Relaxed structures: MgCd3SSe3

Biaxial strain was applied to MgCd3SSe3 in the (0001) plane. Positive strain is tensile. Indices refer to the conventional cell of the ordered crystal (P3m1). The atoms and the rest of the lattice relaxed, so that the only stress is the imposed one.

MgCd3SSe3 (P3m1), relaxed in HSE06 (VASP):
{"group": "P3m1", "cell": {"a": 4.271, "c": 13.896}, "sites": [["Cd", "1a", 0, 0, 0.2425], ["Cd", "1c", "2/3", "1/3", 0.0036], ["Cd", "1c", "2/3", "1/3", 0.5023], ["Mg", "1a", 0, 0, 0.7501], ["S", "1c", "2/3", "1/3", 0.1874], ["Se", "1a", 0, 0, 0.4345], ["Se", "1a", 0, 0, 0.9356], ["Se", "1c", "2/3", "1/3", 0.6939]]}

MgCd3SSe3 (P3m1), relaxed in r2SCAN (VASP):
{"group": "P3m1", "cell": {"a": 4.265, "c": 13.887}, "sites": [["Cd", "1a", 0, 0, 0.2424], ["Cd", "1c", "2/3", "1/3", 0.0039], ["Cd", "1c", "2/3", "1/3", 0.5025], ["Mg", "1a", 0, 0, 0.75], ["S", "1c", "2/3", "1/3", 0.1875], ["Se", "1a", 0, 0, 0.4343], ["Se", "1a", 0, 0, 0.9355], ["Se", "1c", "2/3", "1/3", 0.694]]}

MgCd3SSe3 (P3m1), relaxed in r2SCAN+rVV10 (VASP):
{"group": "P3m1", "cell": {"a": 4.247, "c": 13.838}, "sites": [["Cd", "1a", 0, 0, 0.2424], ["Cd", "1c", "2/3", "1/3", 0.0042], ["Cd", "1c", "2/3", "1/3", 0.5025], ["Mg", "1a", 0, 0, 0.7499], ["S", "1c", "2/3", "1/3", 0.1877], ["Se", "1a", 0, 0, 0.4341], ["Se", "1a", 0, 0, 0.9354], ["Se", "1c", "2/3", "1/3", 0.6939]]}

MgCd3SSe3 (P3m1), -1.5% biaxial strain in the (0001) plane, relaxed in HSE06 (VASP):
{"group": "P3m1", "cell": {"a": 4.207, "c": 14.079}, "sites": [["Cd", "1a", 0, 0, 0.2441], ["Cd", "1c", "2/3", "1/3", 0.0052], ["Cd", "1c", "2/3", "1/3", 0.5039], ["Mg", "1a", 0, 0, 0.7513], ["S", "1c", "2/3", "1/3", 0.186], ["Se", "1a", 0, 0, 0.433], ["Se", "1a", 0, 0, 0.9341], ["Se", "1c", "2/3", "1/3", 0.6923]]}

MgCd3SSe3 (P3m1), -1.5% biaxial strain in the (0001) plane, relaxed in PBEsol (GPAW):
{"group": "P3m1", "cell": {"a": 4.167, "c": 13.959}, "sites": [["Cd", "1a", 0, 0, 0.2438], ["Cd", "1c", "2/3", "1/3", 0.0068], ["Cd", "1c", "2/3", "1/3", 0.5028], ["Mg", "1a", 0, 0, 0.7515], ["S", "1c", "2/3", "1/3", 0.1868], ["Se", "1a", 0, 0, 0.4321], ["Se", "1a", 0, 0, 0.9358], ["Se", "1c", "2/3", "1/3", 0.6904]]}

MgCd3SSe3 (P3m1), -1.5% biaxial strain in the (0001) plane, relaxed in r2SCAN (VASP):
{"group": "P3m1", "cell": {"a": 4.202, "c": 14.072}, "sites": [["Cd", "1a", 0, 0, 0.2442], ["Cd", "1c", "2/3", "1/3", 0.0055], ["Cd", "1c", "2/3", "1/3", 0.5042], ["Mg", "1a", 0, 0, 0.7512], ["S", "1c", "2/3", "1/3", 0.186], ["Se", "1a", 0, 0, 0.4328], ["Se", "1a", 0, 0, 0.9337], ["Se", "1c", "2/3", "1/3", 0.6925]]}

MgCd3SSe3 (P3m1), -1.5% biaxial strain in the (0001) plane, relaxed in r2SCAN+rVV10 (VASP):
{"group": "P3m1", "cell": {"a": 4.183, "c": 14.032}, "sites": [["Cd", "1a", 0, 0, 0.2442], ["Cd", "1c", "2/3", "1/3", 0.0058], ["Cd", "1c", "2/3", "1/3", 0.5043], ["Mg", "1a", 0, 0, 0.7512], ["S", "1c", "2/3", "1/3", 0.186], ["Se", "1a", 0, 0, 0.4325], ["Se", "1a", 0, 0, 0.9336], ["Se", "1c", "2/3", "1/3", 0.6923]]}

MgCd3SSe3 (P3m1), -3% biaxial strain in the (0001) plane, relaxed in HSE06 (VASP):
{"group": "P3m1", "cell": {"a": 4.143, "c": 14.259}, "sites": [["Cd", "1a", 0, 0, 0.2458], ["Cd", "1c", "2/3", "1/3", 0.0067], ["Cd", "1c", "2/3", "1/3", 0.5055], ["Mg", "1a", 0, 0, 0.7526], ["S", "1c", "2/3", "1/3", 0.1845], ["Se", "1a", 0, 0, 0.4316], ["Se", "1a", 0, 0, 0.9325], ["Se", "1c", "2/3", "1/3", 0.6908]]}

MgCd3SSe3 (P3m1), -3% biaxial strain in the (0001) plane, relaxed in PBEsol (GPAW):
{"group": "P3m1", "cell": {"a": 4.103, "c": 14.149}, "sites": [["Cd", "1a", 0, 0, 0.2456], ["Cd", "1c", "2/3", "1/3", 0.0084], ["Cd", "1c", "2/3", "1/3", 0.5044], ["Mg", "1a", 0, 0, 0.7529], ["S", "1c", "2/3", "1/3", 0.1853], ["Se", "1a", 0, 0, 0.4306], ["Se", "1a", 0, 0, 0.9341], ["Se", "1c", "2/3", "1/3", 0.6887]]}

MgCd3SSe3 (P3m1), -3% biaxial strain in the (0001) plane, relaxed in r2SCAN (VASP):
{"group": "P3m1", "cell": {"a": 4.138, "c": 14.259}, "sites": [["Cd", "1a", 0, 0, 0.2459], ["Cd", "1c", "2/3", "1/3", 0.007], ["Cd", "1c", "2/3", "1/3", 0.5058], ["Mg", "1a", 0, 0, 0.7524], ["S", "1c", "2/3", "1/3", 0.1845], ["Se", "1a", 0, 0, 0.4314], ["Se", "1a", 0, 0, 0.9321], ["Se", "1c", "2/3", "1/3", 0.6909]]}

MgCd3SSe3 (P3m1), -3% biaxial strain in the (0001) plane, relaxed in r2SCAN+rVV10 (VASP):
{"group": "P3m1", "cell": {"a": 4.12, "c": 14.225}, "sites": [["Cd", "1a", 0, 0, 0.246], ["Cd", "1c", "2/3", "1/3", 0.0073], ["Cd", "1c", "2/3", "1/3", 0.506], ["Mg", "1a", 0, 0, 0.7526], ["S", "1c", "2/3", "1/3", 0.1844], ["Se", "1a", 0, 0, 0.4311], ["Se", "1a", 0, 0, 0.9319], ["Se", "1c", "2/3", "1/3", 0.6907]]}

MgCd3SSe3 (P3m1), -4.5% biaxial strain in the (0001) plane, relaxed in HSE06 (VASP):
{"group": "P3m1", "cell": {"a": 4.079, "c": 14.439}, "sites": [["Cd", "1a", 0, 0, 0.2474], ["Cd", "1c", "2/3", "1/3", 0.0082], ["Cd", "1c", "2/3", "1/3", 0.5071], ["Mg", "1a", 0, 0, 0.7538], ["S", "1c", "2/3", "1/3", 0.1831], ["Se", "1a", 0, 0, 0.4302], ["Se", "1a", 0, 0, 0.931], ["Se", "1c", "2/3", "1/3", 0.6893]]}

MgCd3SSe3 (P3m1), -4.5% biaxial strain in the (0001) plane, relaxed in PBEsol (GPAW):
{"group": "P3m1", "cell": {"a": 4.04, "c": 14.337}, "sites": [["Cd", "1a", 0, 0, 0.2473], ["Cd", "1c", "2/3", "1/3", 0.01], ["Cd", "1c", "2/3", "1/3", 0.5061], ["Mg", "1a", 0, 0, 0.7542], ["S", "1c", "2/3", "1/3", 0.1837], ["Se", "1a", 0, 0, 0.4291], ["Se", "1a", 0, 0, 0.9325], ["Se", "1c", "2/3", "1/3", 0.6871]]}

MgCd3SSe3 (P3m1), -4.5% biaxial strain in the (0001) plane, relaxed in r2SCAN (VASP):
{"group": "P3m1", "cell": {"a": 4.074, "c": 14.443}, "sites": [["Cd", "1a", 0, 0, 0.2477], ["Cd", "1c", "2/3", "1/3", 0.0084], ["Cd", "1c", "2/3", "1/3", 0.5075], ["Mg", "1a", 0, 0, 0.7537], ["S", "1c", "2/3", "1/3", 0.1829], ["Se", "1a", 0, 0, 0.43], ["Se", "1a", 0, 0, 0.9305], ["Se", "1c", "2/3", "1/3", 0.6893]]}

MgCd3SSe3 (P3m1), -4.5% biaxial strain in the (0001) plane, relaxed in r2SCAN+rVV10 (VASP):
{"group": "P3m1", "cell": {"a": 4.056, "c": 14.415}, "sites": [["Cd", "1a", 0, 0, 0.2478], ["Cd", "1c", "2/3", "1/3", 0.0088], ["Cd", "1c", "2/3", "1/3", 0.5077], ["Mg", "1a", 0, 0, 0.7539], ["S", "1c", "2/3", "1/3", 0.1828], ["Se", "1a", 0, 0, 0.4296], ["Se", "1a", 0, 0, 0.9303], ["Se", "1c", "2/3", "1/3", 0.6891]]}

MgCd3SSe3 (P3m1), -4.5% biaxial strain in the (0001) plane, other dimensions held, relaxed in HSE06 (VASP):
{"group": "P3m1", "cell": {"a": 4.079, "c": 13.896}, "sites": [["Cd", "1a", 0, 0, 0.2453], ["Cd", "1c", "2/3", "1/3", 0.0064], ["Cd", "1c", "2/3", "1/3", 0.506], ["Mg", "1a", 0, 0, 0.7519], ["S", "1c", "2/3", "1/3", 0.185], ["Se", "1a", 0, 0, 0.4317], ["Se", "1a", 0, 0, 0.9319], ["Se", "1c", "2/3", "1/3", 0.6918]]}

MgCd3SSe3 (P3m1), -4.5% biaxial strain in the (0001) plane, other dimensions held, relaxed in PBEsol (GPAW):
{"group": "P3m1", "cell": {"a": 4.04, "c": 13.767}, "sites": [["Cd", "1a", 0, 0, 0.2449], ["Cd", "1c", "2/3", "1/3", 0.0079], ["Cd", "1c", "2/3", "1/3", 0.5049], ["Mg", "1a", 0, 0, 0.7522], ["S", "1c", "2/3", "1/3", 0.1858], ["Se", "1a", 0, 0, 0.4308], ["Se", "1a", 0, 0, 0.9334], ["Se", "1c", "2/3", "1/3", 0.6901]]}

MgCd3SSe3 (P3m1), -4.5% biaxial strain in the (0001) plane, other dimensions held, relaxed in r2SCAN (VASP):
{"group": "P3m1", "cell": {"a": 4.074, "c": 13.887}, "sites": [["Cd", "1a", 0, 0, 0.2453], ["Cd", "1c", "2/3", "1/3", 0.0066], ["Cd", "1c", "2/3", "1/3", 0.5063], ["Mg", "1a", 0, 0, 0.7518], ["S", "1c", "2/3", "1/3", 0.1849], ["Se", "1a", 0, 0, 0.4315], ["Se", "1a", 0, 0, 0.9315], ["Se", "1c", "2/3", "1/3", 0.692]]}

MgCd3SSe3 (P3m1), -4.5% biaxial strain in the (0001) plane, other dimensions held, relaxed in r2SCAN+rVV10 (VASP):
{"group": "P3m1", "cell": {"a": 4.056, "c": 13.838}, "sites": [["Cd", "1a", 0, 0, 0.2454], ["Cd", "1c", "2/3", "1/3", 0.0069], ["Cd", "1c", "2/3", "1/3", 0.5064], ["Mg", "1a", 0, 0, 0.7517], ["S", "1c", "2/3", "1/3", 0.185], ["Se", "1a", 0, 0, 0.4313], ["Se", "1a", 0, 0, 0.9313], ["Se", "1c", "2/3", "1/3", 0.6919]]}
